Relaxed structures: Pt4GeSi

In Pt4GeSi at 6 GPa, every Pt atom was replaced by Co, Ru, Pd or Ir. Each began in the structure of Pt4GeSi, and the atoms and the lattice relaxed at 6 GPa within its symmetry.

Pd4GeSi (P-6m2), at 6 GPa, relaxed in PBEsol (VASP):
{"group": "P-6m2", "cell": {"a": 4.185, "c": 5.464}, "sites": [["Ge", "1c", "1/3", "2/3", 0], ["Pd", "1a", 0, 0, 0], ["Pd", "1d", "1/3", "2/3", 0.5], ["Pd", "2i", "2/3", "1/3", 0.253], ["Si", "1b", 0, 0, 0.5]]}

Ir4GeSi (P-6m2), at 6 GPa, relaxed in PBEsol (VASP):
{"group": "P-6m2", "cell": {"a": 4.173, "c": 5.425}, "sites": [["Ge", "1c", "1/3", "2/3", 0], ["Ir", "1a", 0, 0, 0], ["Ir", "1d", "1/3", "2/3", 0.5], ["Ir", "2i", "2/3", "1/3", 0.2539], ["Si", "1b", 0, 0, 0.5]]}
